Computed properties of Ca3Ag4In2 (C2/m)

The starting structure is a calculated one from the Alexandria database (agm003339217).

We optimised the atoms and lattice with plane-wave r2SCAN in VASP, keeping the symmetry. For comparison we relaxed it with PBEsol (VASP) and the machine-learned potential SevenNet-l3i5.

Computing times, on virtual CPUs of a shared Intel Xeon server
Method | k-points | One run
r2SCAN (VASP) | 8×8×4 | not given
r2SCAN (GPAW) | 8×8×4 | 9.4 min on 8 CPUs
PBEsol (VASP) | 8×8×4 | not given
OFR2 (VASP) | 8×8×4 | not given
SevenNet-l3i5 | n/a | under 1 s on 1 CPU
One run is the wall time to compute the 9-atom cell from scratch, at fixed geometry with those k-points, plus any analysis of its bands, orbitals and charges, which differs between methods.

The density of states is a broadened average over interpolated bands, and can be 20% or more from the value at the Fermi level itself.

The crystal is monoclinic (C2/m). Its primitive cell in fractional coordinates:
a, b, c = 6.131, 6.131, 9.089 Å; α, β, γ = 113.07°, 113.07°, 45.8°
Ca 0 0 0
Ca 0.3568 0.3568 0.3093
Ca 0.6432 0.6432 0.6907
Ag 0.0807 0.0807 0.4161
Ag 0.9193 0.9193 0.5839
Ag 0.2715 0.2715 0.9341
Ag 0.7285 0.7285 0.0659
In 0.3478 0.3478 0.6795
In 0.6522 0.6522 0.3205

At 0 K, SevenNet-l3i5 finds a vibration that is very soft or unstable.

Method | Formation energy (eV/atom) | Volume per atom (Å³) | Bulk modulus (GPa) | Density of states at E_F (states/eV per atom)
r2SCAN | −0.360 | 24.63 | n/a | 0.52
PBEsol | −0.335 | 23.71 | n/a | 0.57
SevenNet-l3i5 | −0.365 | 24.88 | 45 | n/a

It has no band gap in r2SCAN.